Relaxed structures: Au3Ga2Al

The outermost plane of Au on both faces of a (001) film of Au3Ga2Al was replaced by Cu, Ag or Pt. The film has 24 atoms in its cell. They relaxed, at the in-plane lattice that an earlier step gave it.

A (001) film of Au3Ga2Al, about 10 Å thick ({001} on the underlying tetragonal axes), relaxed in PBEsol:
24
Lattice="3.7155 0 0 0 10.3917 0 0 0 21.7407" pbc="T T F"
Au 1.858 5.196 6.62
Au 1.858 1.63 6.676
Au 1.858 8.762 6.676
Ga 0 3.432 7.119
Ga 0 6.96 7.119
Al 0 0 7.348
Al 1.858 5.196 9.091
Ga 1.858 1.764 9.227
Ga 1.858 8.627 9.227
Au 0 3.554 9.86
Au 0 6.838 9.86
Au 0 0 9.97
Au 1.858 5.196 11.771
Au 1.858 1.642 11.88
Au 1.858 8.749 11.88
Ga 0 3.431 12.514
Ga 0 6.96 12.514
Al 0 0 12.65
Al 1.858 5.196 14.393
Ga 1.858 1.764 14.622
Ga 1.858 8.628 14.622
Au 0 0 15.121
Au 0 3.566 15.064
Au 0 6.826 15.064

A (001) film of Au3Ga2Al, about 10 Å thick ({001} on the underlying tetragonal axes), relaxed in r2SCAN:
24
Lattice="3.7155 0 0 0 10.3917 0 0 0 21.7407" pbc="T T F"
Au 1.858 5.196 6.587
Au 1.858 1.621 6.669
Au 1.858 8.771 6.669
Ga 0 3.431 7.065
Ga 0 6.961 7.065
Al 0 0 7.343
Al 1.858 5.196 9.063
Ga 1.858 1.766 9.237
Ga 1.858 8.625 9.237
Au 0 3.567 9.82
Au 0 6.825 9.82
Au 0 0 9.957
Au 1.858 5.196 11.784
Au 1.858 1.629 11.92
Au 1.858 8.763 11.92
Ga 0 3.429 12.504
Ga 0 6.962 12.504
Al 0 0 12.678
Al 1.858 5.196 14.398
Ga 1.858 1.765 14.676
Ga 1.858 8.626 14.676
Au 0 3.575 15.072
Au 0 6.817 15.072
Au 0 0 15.154

A (001) film of Au3Ga2Al, about 10 Å thick ({001} on the underlying tetragonal axes), with Cu for the outermost Au, relaxed in PBEsol:
24
Lattice="3.7155 0 0 0 10.3917 0 0 0 21.5035" pbc="T T F"
Cu 1.858 5.196 6.598
Cu 1.858 1.731 6.664
Cu 1.858 8.66 6.664
Ga 0 3.479 7.089
Ga 0 6.912 7.089
Al 0 0 7.225
Ga 1.858 1.745 9.032
Al 1.858 5.196 8.96
Ga 1.858 8.647 9.032
Au 0 3.532 9.82
Au 0 6.86 9.82
Au 0 0 9.881
Au 1.858 5.196 11.622
Au 1.858 1.664 11.683
Au 1.858 8.727 11.683
Al 0 0 12.543
Ga 0 3.451 12.472
Ga 0 6.941 12.472
Al 1.858 5.196 14.279
Ga 1.858 1.716 14.415
Ga 1.858 8.675 14.415
Cu 0 3.465 14.84
Cu 0 6.927 14.84
Cu 0 0 14.906

A (001) film of Au3Ga2Al, about 10 Å thick ({001} on the underlying tetragonal axes), with Cu for the outermost Au, relaxed in r2SCAN:
24
Lattice="3.7155 0 0 0 10.3917 0 0 0 21.5035" pbc="T T F"
Cu 1.858 1.724 6.65
Cu 1.858 5.196 6.572
Cu 1.858 8.668 6.65
Ga 0 3.482 7.052
Ga 0 6.91 7.052
Al 0 0 7.216
Al 1.858 5.196 8.939
Ga 1.858 1.742 9.027
Ga 1.858 8.65 9.027
Au 0 3.54 9.794
Au 0 6.852 9.794
Au 0 0 9.872
Au 1.858 5.196 11.632
Au 1.858 1.656 11.709
Au 1.858 8.736 11.709
Ga 0 3.454 12.477
Ga 0 6.938 12.477
Al 0 0 12.565
Al 1.858 5.196 14.288
Ga 1.858 1.714 14.451
Ga 1.858 8.678 14.451
Cu 0 0 14.932
Cu 0 3.472 14.854
Cu 0 6.92 14.854

A (001) film of Au3Ga2Al, about 10 Å thick ({001} on the underlying tetragonal axes), with Ag for the outermost Au, relaxed in PBEsol:
24
Lattice="3.7155 0 0 0 10.3917 0 0 0 21.5035" pbc="T T F"
Ag 1.858 1.65 6.445
Ag 1.858 5.196 6.405
Ag 1.858 8.742 6.445
Ga 0 3.445 7.133
Ga 0 6.947 7.133
Al 0 0 7.305
Al 1.858 5.196 8.945
Ga 1.858 1.748 9.038
Ga 1.858 8.644 9.038
Au 0 3.539 9.819
Au 0 6.852 9.819
Au 0 0 9.909
Au 1.858 5.196 11.594
Au 1.858 1.656 11.685
Au 1.858 8.735 11.685
Ga 0 3.448 12.465
Ga 0 6.944 12.465
Al 0 0 12.558
Al 1.858 5.196 14.199
Ga 1.858 1.751 14.37
Ga 1.858 8.641 14.37
Ag 0 0 15.098
Ag 0 3.546 15.058
Ag 0 6.846 15.058

A (001) film of Au3Ga2Al, about 10 Å thick ({001} on the underlying tetragonal axes), with Ag for the outermost Au, relaxed in r2SCAN:
24
Lattice="3.7155 0 0 0 10.3917 0 0 0 21.5035" pbc="T T F"
Ag 1.858 1.64 6.421
Ag 1.858 5.196 6.363
Ag 1.858 8.752 6.421
Ga 0 3.446 7.105
Ga 0 6.946 7.105
Al 0 0 7.31
Al 1.858 5.196 8.92
Ga 1.858 1.745 9.041
Ga 1.858 8.646 9.041
Au 0 3.549 9.79
Au 0 6.842 9.79
Au 0 0 9.906
Au 1.858 5.196 11.598
Au 1.858 1.646 11.713
Au 1.858 8.745 11.713
Ga 0 3.45 12.463
Ga 0 6.941 12.463
Al 0 0 12.584
Al 1.858 5.196 14.194
Ga 1.858 1.75 14.399
Ga 1.858 8.642 14.399
Ag 0 0 15.141
Ag 0 3.556 15.083
Ag 0 6.836 15.083

A (001) film of Au3Ga2Al, about 10 Å thick ({001} on the underlying tetragonal axes), with Pt for the outermost Au, relaxed in PBEsol:
24
Lattice="3.7155 0 0 0 10.3917 0 0 0 21.5035" pbc="T T F"
Pt 1.858 1.597 6.607
Pt 1.858 5.196 6.559
Pt 1.858 8.795 6.607
Ga 0 3.439 6.932
Ga 0 6.953 6.932
Al 0 0 7.181
Al 1.858 5.196 8.915
Ga 1.858 1.767 9.027
Ga 1.858 8.624 9.027
Au 0 3.542 9.78
Au 0 6.849 9.78
Au 0 0 9.85
Au 1.858 1.654 11.723
Au 1.858 5.196 11.653
Au 1.858 8.738 11.723
Ga 0 3.429 12.477
Ga 0 6.963 12.477
Al 0 0 12.589
Al 1.858 5.196 14.323
Ga 1.858 1.757 14.571
Ga 1.858 8.635 14.571
Pt 0 0 14.945
Pt 0 3.599 14.896
Pt 0 6.793 14.896

A (001) film of Au3Ga2Al, about 10 Å thick ({001} on the underlying tetragonal axes), with Pt for the outermost Au, relaxed in r2SCAN:
24
Lattice="3.7155 0 0 0 10.3917 0 0 0 21.5035" pbc="T T F"
Pt 1.858 5.196 6.513
Pt 1.858 1.581 6.587
Pt 1.858 8.81 6.587
Ga 0 3.437 6.858
Ga 0 6.954 6.858
Al 0 0 7.168
Al 1.858 5.196 8.869
Ga 1.858 1.771 9.016
Ga 1.858 8.621 9.016
Au 0 3.558 9.739
Au 0 6.833 9.739
Au 0 0 9.83
Au 1.858 5.196 11.673
Au 1.858 1.638 11.764
Au 1.858 8.754 11.764
Ga 0 3.425 12.487
Ga 0 6.967 12.487
Al 0 0 12.634
Al 1.858 5.196 14.336
Ga 1.858 1.758 14.646
Ga 1.858 8.633 14.646
Pt 0 3.615 14.916
Pt 0 6.777 14.916
Pt 0 0 14.99
